Computed properties of Nb7Rh6 (R-3m)

The starting structure is a calculated one from the Open Quantum Materials Database.

Method
r2SCAN: meta-GGA DFT (our DFT code), gave the structure
HSE06: hybrid DFT (our DFT code), at the r2SCAN geometry
PBEsol: plane-wave DFT (our DFT code), relaxed for itself
SevenNet-0: machine-learned potential, relaxed for itself

Computing times, on virtual CPUs of a shared AMD EPYC server
Method | k-points | One run
r2SCAN (our DFT code) | 8×8×8 | 69 s on 2 CPUs
r2SCAN (VASP) | 8×8×8 | not given
PBEsol (our DFT code) | 8×8×8 | 88 s on 1 CPU
r2SCAN+SOC (our DFT code) | 8×8×8 | 1.7 min on 6 CPUs
HSE06 (our DFT code) | 8×8×8 | 3.4 min on 16 CPUs
SevenNet-0 | n/a | under 1 s on 1 CPU
One run is the wall time to compute the 13-atom cell from scratch, at fixed geometry with those k-points, plus any analysis of its bands, orbitals and charges, which differs between methods.

HSE06 tends to make a metal's bands too wide and its moments too large, so a GGA is often nearer to measurement. The density of states is a broadened average over interpolated bands, and can be 20% or more from the value at the Fermi level itself.

Structure
The crystal is trigonal (R-3m). Its primitive cell in POSCAR format:
Nb7Rh6
1.0
5.2333 0 0
-2.6166 -4.5322 0
0 3.0214 -8.8393
Nb Rh
7 6
Direct
0 0 0
0.8333 0.6666 0.4999
0.1667 0.3334 0.5001
0.6516 0.3033 0.9549
0.3484 0.6967 0.0451
0.5481 0.0963 0.6444
0.4519 0.9037 0.3556
0.5825 0.6733 0.7642
0.4175 0.3267 0.2358
0.0908 0.1816 0.7642
0.9092 0.8184 0.2358
0.0908 0.6733 0.7642
0.9092 0.3267 0.2358

Properties
Formation energy (eV/atom): r2SCAN gives −0.416, PBEsol gives −0.385, SevenNet-0 gives −0.350
Volume per atom (Å³): r2SCAN gives 16.13, PBEsol gives 15.82, SevenNet-0 gives 16.50
Bulk modulus (GPa): PBEsol gives 242, SevenNet-0 gives 201
Density of states within 0.4 eV of E_F (states/eV per atom): r2SCAN gives 0.86, HSE06 gives 0.71, PBEsol gives 0.89
Shear modulus (GPa): PBEsol gives 110, SevenNet-0 gives 34
Debye temperature from elasticity (K): PBEsol gives 434, SevenNet-0 gives 247

It has no band gap in r2SCAN, and the states at the Fermi level are mainly Nb d and Rh d. It has none in HSE06 either.

Stability
At 0 K, PBEsol finds no imaginary vibration at the zone centre.